Relaxed structures: Pt3AgCu2Al2

One point defect at a time was put into Pt3AgCu2Al2: Al vacancy; Cu-on-Al antisite; Al-on-Cu antisite. The perfect cell has 32 atoms. Its lattice was held, and the atoms relaxed.

A neutral Al vacancy in Pt3AgCu2Al2 (Pmmm), 32-atom cell, relaxed in r2SCAN:
{"group": "Fmm2", "cell": {"a": 8.002, "b": 15.642, "c": 14.374}, "sites": [["Ag", "8b", 0.25, 0.25, 0.2495], ["Ag", "8d", 0.2353, 0, 0.7443], ["Al", "4a", 0, 0, 0.1187], ["Al", "4a", 0, 0, 0.378], ["Al", "4a", 0, 0, 0.8842], ["Al", "8c", 0, 0.2456, 0.6194], ["Al", "8c", 0, 0.2475, 0.3821], ["Cu", "16e", 0.244, 0.1244, 0.6233], ["Cu", "16e", 0.248, 0.124, 0.3759], ["Pt", "8b", 0.25, 0.25, 0.0005], ["Pt", "8c", 0, 0.1223, 0.2475], ["Pt", "8c", 0, 0.1225, 0.499], ["Pt", "8c", 0, 0.1266, 0.002], ["Pt", "8c", 0, 0.1304, 0.7565], ["Pt", "8d", 0.2494, 0, 0.5]]}

A neutral Al vacancy in Pt3AgCu2Al2 (Pmmm), 32-atom cell, relaxed in PBEsol:
{"group": "Fmm2", "cell": {"a": 7.935, "b": 15.56, "c": 14.386}, "sites": [["Ag", "8b", 0.25, 0.25, 0.2501], ["Ag", "8d", 0.237, 0, 0.2555], ["Al", "4a", 0, 0, 0.1171], ["Al", "4a", 0, 0, 0.6222], ["Al", "4a", 0, 0, 0.8806], ["Al", "8c", 0, 0.2464, 0.3799], ["Al", "8c", 0, 0.2477, 0.6187], ["Cu", "16e", 0.2443, 0.1244, 0.3766], ["Cu", "16e", 0.2484, 0.1239, 0.624], ["Pt", "8b", 0.25, 0.25, 0.4997], ["Pt", "8c", 0, 0.1225, 0.5004], ["Pt", "8c", 0, 0.1229, 0.7521], ["Pt", "8c", 0, 0.1265, 0.9984], ["Pt", "8c", 0, 0.1294, 0.2448], ["Pt", "8d", 0.2491, 0, 0.4995]]}

A neutral Cu-on-Al antisite in Pt3AgCu2Al2 (Pmmm), 32-atom cell, relaxed in r2SCAN:
{"group": "Fmm2", "cell": {"a": 8.002, "b": 15.642, "c": 14.374}, "sites": [["Ag", "8b", 0.25, 0.25, 0.2478], ["Ag", "8d", 0.2459, 0, 0.7501], ["Al", "4a", 0, 0, 0.119], ["Al", "4a", 0, 0, 0.3787], ["Al", "4a", 0, 0, 0.8823], ["Al", "8c", 0, 0.2478, 0.6193], ["Al", "8c", 0, 0.2494, 0.3808], ["Cu", "4a", 0, 0, 0.6243], ["Cu", "16e", 0.2447, 0.1228, 0.6235], ["Cu", "16e", 0.249, 0.1261, 0.376], ["Pt", "8b", 0.25, 0.25, 0.002], ["Pt", "8c", 0, 0.1241, 0.4976], ["Pt", "8c", 0, 0.1244, 0.2479], ["Pt", "8c", 0, 0.1261, 0.0017], ["Pt", "8c", 0, 0.1279, 0.7544], ["Pt", "8d", 0.249, 0, 0.9972]]}

A neutral Cu-on-Al antisite in Pt3AgCu2Al2 (Pmmm), 32-atom cell, relaxed in PBEsol:
{"group": "Fmm2", "cell": {"a": 7.935, "b": 15.56, "c": 14.386}, "sites": [["Ag", "8b", 0.25, 0.25, 0.2519], ["Ag", "8d", 0.2463, 0, 0.25], ["Al", "4a", 0, 0, 0.1186], ["Al", "4a", 0, 0, 0.6218], ["Al", "4a", 0, 0, 0.8803], ["Al", "8c", 0, 0.2482, 0.38], ["Al", "8c", 0, 0.2495, 0.6199], ["Cu", "4a", 0, 0, 0.3758], ["Cu", "16e", 0.2449, 0.1228, 0.3764], ["Cu", "16e", 0.2492, 0.1259, 0.624], ["Pt", "8b", 0.25, 0.25, 0.4982], ["Pt", "8c", 0, 0.1241, 0.5021], ["Pt", "8c", 0, 0.1245, 0.7519], ["Pt", "8c", 0, 0.1259, 0.9984], ["Pt", "8c", 0, 0.1274, 0.2463], ["Pt", "8d", 0.2493, 0, 0.0024]]}

A neutral Al-on-Cu antisite in Pt3AgCu2Al2 (Pmmm), 32-atom cell, relaxed in r2SCAN:
{"group": "Fmm2", "cell": {"a": 8.002, "b": 15.642, "c": 14.374}, "sites": [["Ag", "8c", 0, 0.1233, 0.8773], ["Ag", "8c", 0, 0.1269, 0.3762], ["Al", "4a", 0, 0, 0.245], ["Al", "16e", 0.2436, 0.1336, 0.7457], ["Al", "16e", 0.2493, 0.1193, 0.0052], ["Cu", "4a", 0, 0, 0.0029], ["Cu", "4a", 0, 0, 0.499], ["Cu", "4a", 0, 0, 0.7487], ["Cu", "8c", 0, 0.2483, 0.0012], ["Cu", "8c", 0, 0.2484, 0.7495], ["Pt", "8b", 0.25, 0.25, 0.1189], ["Pt", "8b", 0.25, 0.25, 0.3806], ["Pt", "8c", 0, 0.1247, 0.6228], ["Pt", "8c", 0, 0.1248, 0.1295], ["Pt", "8d", 0.2452, 0, 0.3632], ["Pt", "8d", 0.2486, 0, 0.6314]]}

A neutral Al-on-Cu antisite in Pt3AgCu2Al2 (Pmmm), 32-atom cell, relaxed in PBEsol:
{"group": "Fmm2", "cell": {"a": 7.935, "b": 15.56, "c": 14.386}, "sites": [["Ag", "8c", 0, 0.1235, 0.6228], ["Ag", "8c", 0, 0.1267, 0.1243], ["Al", "4a", 0, 0, 0.2545], ["Al", "16e", 0.2428, 0.1333, 0.7539], ["Al", "16e", 0.2493, 0.1198, 0.4955], ["Cu", "4a", 0, 0, 0.0011], ["Cu", "4a", 0, 0, 0.4969], ["Cu", "4a", 0, 0, 0.7513], ["Cu", "8c", 0, 0.2485, 0.4988], ["Cu", "8c", 0, 0.2486, 0.7506], ["Pt", "8b", 0.25, 0.25, 0.1197], ["Pt", "8b", 0.25, 0.25, 0.3807], ["Pt", "8c", 0, 0.1247, 0.8772], ["Pt", "8c", 0, 0.1249, 0.3706], ["Pt", "8d", 0.2461, 0, 0.1355], ["Pt", "8d", 0.2484, 0, 0.8691]]}
